La6P4TeSe (C2/m)

La6P4TeSe was derived from La3P2S (Immm) by replacing S by Te, then replacing 50% of the Te by Se in an ordered pattern.

Method
The geometry is from r2SCAN (500 eV cutoff) under symmetry constraints. Values from the hybrid HSE06 and PBEsol follow a separate relaxation.

Computing times, on virtual CPUs of a shared AMD EPYC server
Method | k-points | One run
r2SCAN | 5×4×5 | 1.7 min on 1 CPU
PBEsol | 5×4×5 | 71 s on 1 CPU
r2SCAN+SOC | 5×4×5 | 2.3 min on 2 CPUs
HSE06 | 5×4×5 | 88 s on 6 CPUs
One run is the wall time to compute the 12-atom cell from scratch, at fixed geometry with those k-points, plus any analysis of its bands, orbitals and charges, which differs between methods.

The formation energy's elemental references include orthorhombic P. HSE06 tends to make a metal's bands too wide and its moments too large, so a GGA is often nearer to measurement. The density of states is a broadened average over interpolated bands, and can be 20% or more from the value at the Fermi level itself.

Properties
Formation energy (eV/atom): r2SCAN gives −1.953, HSE06 gives −1.927, PBEsol gives −1.696
Volume per atom (Å³): r2SCAN gives 28.98, HSE06 gives 28.59, PBEsol gives 27.73
Bulk modulus (GPa): HSE06 gives 74, PBEsol gives 76
Density of states within 0.4 eV of E_F (states/eV per atom): r2SCAN gives 0.34, HSE06 gives 0.28, PBEsol gives 0.34
Shear modulus (GPa): HSE06 gives 45, PBEsol gives 43

It has no band gap in r2SCAN, and the states at the Fermi level are mainly La d. It has none in HSE06 either.

Stability
At 0 K, r2SCAN finds no imaginary vibration at the zone centre.

Structure
The crystal is monoclinic (C2/m). Its primitive cell in extended XYZ format, in Å:
12
Lattice="4.3213 6.1522 0 -4.3167 6.149 0 -2.1607 -3.0761 6.5457" pbc="T T T"
P 2.162 6.151 2.135
P -2.157 6.15 2.165
P 0.001 3.075 4.411
P -4.318 3.074 4.381
Se 0.001 3.075 0
Te 0.003 9.226 0
La 0.008 0.079 0
La -0.006 6.071 0
La 0.043 6.162 4.193
La -0.041 -0.012 4.193
La 2.12 3.064 2.352
La -2.118 3.086 2.352